Relaxed structures: BaCaZn

In BaCaZn, every Ca atom was replaced by Sc, Sr or Y. Each began in the structure of BaCaZn, and the atoms and the lattice relaxed within its symmetry.

BaCaZn (P4/mmm), relaxed in LDA (GPAW):
{"group": "P4/mmm", "cell": {"a": 3.799, "c": 13.563}, "sites": [["Ba", "2g", 0, 0, 0.3586], ["Ca", "2h", 0.5, 0.5, 0.1224], ["Zn", "1a", 0, 0, 0], ["Zn", "1d", 0.5, 0.5, 0.5]]}

BaCaZn (P4/mmm), relaxed in r2SCAN+SOC (our DFT code):
{"group": "P4/mmm", "cell": {"a": 3.928, "c": 14.262}, "sites": [["Ba", "2g", 0, 0, 0.3612], ["Ca", "2h", 0.5, 0.5, 0.121], ["Zn", "1a", 0, 0, 0], ["Zn", "1d", 0.5, 0.5, 0.5]]}

BaScZn (P4/mmm), relaxed in PBEsol (our DFT code):
{"group": "P4/mmm", "cell": {"a": 3.524, "c": 13.404}, "sites": [["Ba", "2g", 0, 0, 0.3328], ["Sc", "2h", 0.5, 0.5, 0.1105], ["Zn", "1a", 0, 0, 0], ["Zn", "1d", 0.5, 0.5, 0.5]]}

BaScZn (P4/mmm), relaxed in LDA (GPAW):
{"group": "P4/mmm", "cell": {"a": 3.483, "c": 13.161}, "sites": [["Ba", "2g", 0, 0, 0.3317], ["Sc", "2h", 0.5, 0.5, 0.1095], ["Zn", "1a", 0, 0, 0], ["Zn", "1d", 0.5, 0.5, 0.5]]}

BaScZn (P4/mmm), relaxed in r2SCAN+SOC (our DFT code):
{"group": "P4/mmm", "cell": {"a": 3.568, "c": 13.869}, "sites": [["Ba", "2g", 0, 0, 0.3346], ["Sc", "2h", 0.5, 0.5, 0.1083], ["Zn", "1a", 0, 0, 0], ["Zn", "1d", 0.5, 0.5, 0.5]]}

BaSrZn (P4/mmm), relaxed in PBEsol (our DFT code):
{"group": "P4/mmm", "cell": {"a": 3.977, "c": 14.338}, "sites": [["Ba", "2g", 0, 0, 0.3682], ["Sr", "2h", 0.5, 0.5, 0.1275], ["Zn", "1a", 0, 0, 0], ["Zn", "1d", 0.5, 0.5, 0.5]]}

BaSrZn (P4/mmm), relaxed in LDA (GPAW):
{"group": "P4/mmm", "cell": {"a": 3.91, "c": 14.059}, "sites": [["Ba", "2g", 0, 0, 0.3673], ["Sr", "2h", 0.5, 0.5, 0.1274], ["Zn", "1a", 0, 0, 0], ["Zn", "1d", 0.5, 0.5, 0.5]]}

BaSrZn (P4/mmm), relaxed in r2SCAN+SOC (our DFT code):
{"group": "P4/mmm", "cell": {"a": 4.056, "c": 14.813}, "sites": [["Ba", "2g", 0, 0, 0.3695], ["Sr", "2h", 0.5, 0.5, 0.125], ["Zn", "1a", 0, 0, 0], ["Zn", "1d", 0.5, 0.5, 0.5]]}

BaYZn (P4/mmm), relaxed in PBEsol (our DFT code):
{"group": "P4/mmm", "cell": {"a": 3.711, "c": 13.595}, "sites": [["Ba", "2g", 0, 0, 0.3477], ["Y", "2h", 0.5, 0.5, 0.1183], ["Zn", "1a", 0, 0, 0], ["Zn", "1d", 0.5, 0.5, 0.5]]}

BaYZn (P4/mmm), relaxed in LDA (GPAW):
{"group": "P4/mmm", "cell": {"a": 3.654, "c": 13.388}, "sites": [["Ba", "2g", 0, 0, 0.3459], ["Y", "2h", 0.5, 0.5, 0.1177], ["Zn", "1a", 0, 0, 0], ["Zn", "1d", 0.5, 0.5, 0.5]]}

BaYZn (P4/mmm), relaxed in r2SCAN+SOC (our DFT code):
{"group": "P4/mmm", "cell": {"a": 3.777, "c": 14.04}, "sites": [["Ba", "2g", 0, 0, 0.3507], ["Y", "2h", 0.5, 0.5, 0.1158], ["Zn", "1a", 0, 0, 0], ["Zn", "1d", 0.5, 0.5, 0.5]]}

BaSrZn (P4/mmm), held on the lattice of BaCaZn, relaxed in r2SCAN (our DFT code):
{"group": "P4/mmm", "cell": {"a": 3.928, "c": 14.263}, "sites": [["Ba", "2g", 0, 0, 0.3672], ["Sr", "2h", 0.5, 0.5, 0.1268], ["Zn", "1a", 0, 0, 0], ["Zn", "1d", 0.5, 0.5, 0.5]]}

BaSrZn (P4/mmm), held on the lattice of BaCaZn, relaxed in PBEsol (our DFT code):
{"group": "P4/mmm", "cell": {"a": 3.863, "c": 13.835}, "sites": [["Ba", "2g", 0, 0, 0.3662], ["Sr", "2h", 0.5, 0.5, 0.1294], ["Zn", "1a", 0, 0, 0], ["Zn", "1d", 0.5, 0.5, 0.5]]}

BaSrZn (P4/mmm), held on the lattice of BaCaZn, relaxed in LDA (GPAW):
{"group": "P4/mmm", "cell": {"a": 3.798, "c": 13.57}, "sites": [["Ba", "2g", 0, 0, 0.3648], ["Sr", "2h", 0.5, 0.5, 0.1294], ["Zn", "1a", 0, 0, 0], ["Zn", "1d", 0.5, 0.5, 0.5]]}

BaSrZn (P4/mmm), held on the lattice of BaCaZn, relaxed in r2SCAN+SOC (our DFT code):
{"group": "P4/mmm", "cell": {"a": 3.928, "c": 14.262}, "sites": [["Ba", "2g", 0, 0, 0.3672], ["Sr", "2h", 0.5, 0.5, 0.1269], ["Zn", "1a", 0, 0, 0], ["Zn", "1d", 0.5, 0.5, 0.5]]}
